Relaxed structures: Cd3Zn2Se2Te3

In Cd3Zn2Se2Te3, every Cd atom was replaced by Mg, Hg or Pb. Each began in the structure of Cd3Zn2Se2Te3, and the atoms and the lattice relaxed within its symmetry.

Cd3Zn2Se2Te3 (Imm2), relaxed in PBEsol (VASP):
{"group": "Imm2", "cell": {"a": 4.338, "b": 4.357, "c": 30.801}, "sites": [["Cd", "2a", 0, 0, 0.1843], ["Cd", "2a", 0, 0, 0.4094], ["Cd", "2a", 0, 0, 0.7968], ["Se", "2b", 0, 0.5, 0.1354], ["Se", "2b", 0, 0.5, 0.555], ["Te", "2b", 0, 0.5, 0.3533], ["Te", "2b", 0, 0.5, 0.7408], ["Te", "2b", 0, 0.5, 0.966], ["Zn", "2a", 0, 0, 0.0137], ["Zn", "2a", 0, 0, 0.5952]]}

Hg3Zn2Se2Te3 (Imm2), relaxed in PBEsol (VASP):
{"group": "Imm2", "cell": {"a": 4.351, "b": 4.371, "c": 30.895}, "sites": [["Hg", "2b", 0, 0.5, 0.1844], ["Hg", "2b", 0, 0.5, 0.4098], ["Hg", "2b", 0, 0.5, 0.797], ["Se", "2a", 0, 0, 0.1345], ["Se", "2a", 0, 0, 0.5548], ["Te", "2a", 0, 0, 0.3536], ["Te", "2a", 0, 0, 0.7408], ["Te", "2a", 0, 0, 0.9665], ["Zn", "2b", 0, 0.5, 0.0139], ["Zn", "2b", 0, 0.5, 0.5948]]}

Pb3Zn2Se2Te3 (Imm2), unstable to distortion according to a learned potential, relaxed in PBEsol (VASP):
{"group": "Imm2", "cell": {"a": 4.295, "b": 4.425, "c": 36.023}, "sites": [["Pb", "2a", 0, 0, 0.1763], ["Pb", "2a", 0, 0, 0.4175], ["Pb", "2a", 0, 0, 0.797], ["Se", "2b", 0, 0.5, 0.1233], ["Se", "2b", 0, 0.5, 0.5546], ["Te", "2b", 0, 0.5, 0.3576], ["Te", "2b", 0, 0.5, 0.7376], ["Te", "2b", 0, 0.5, 0.9787], ["Zn", "2a", 0, 0, 0.0191], ["Zn", "2a", 0, 0, 0.5883]]}

Hg3Zn2Se2Te3 (Imm2), held on the lattice of Cd3Zn2Se2Te3, relaxed in r2SCAN (VASP):
{"group": "Imm2", "cell": {"a": 4.371, "b": 4.391, "c": 31.079}, "sites": [["Hg", "2b", 0, 0.5, 0.1841], ["Hg", "2b", 0, 0.5, 0.4101], ["Hg", "2b", 0, 0.5, 0.7969], ["Se", "2a", 0, 0, 0.134], ["Se", "2a", 0, 0, 0.5549], ["Te", "2a", 0, 0, 0.3537], ["Te", "2a", 0, 0, 0.7406], ["Te", "2a", 0, 0, 0.9669], ["Zn", "2b", 0, 0.5, 0.0142], ["Zn", "2b", 0, 0.5, 0.5948]]}

Hg3Zn2Se2Te3 (Imm2), held on the lattice of Cd3Zn2Se2Te3, relaxed in PBEsol (VASP):
{"group": "Imm2", "cell": {"a": 4.338, "b": 4.357, "c": 30.801}, "sites": [["Hg", "2a", 0, 0, 0.1843], ["Hg", "2a", 0, 0, 0.4099], ["Hg", "2a", 0, 0, 0.797], ["Se", "2b", 0, 0.5, 0.1344], ["Se", "2b", 0, 0.5, 0.5548], ["Te", "2b", 0, 0.5, 0.3536], ["Te", "2b", 0, 0.5, 0.7408], ["Te", "2b", 0, 0.5, 0.9666], ["Zn", "2a", 0, 0, 0.0139], ["Zn", "2a", 0, 0, 0.5948]]}
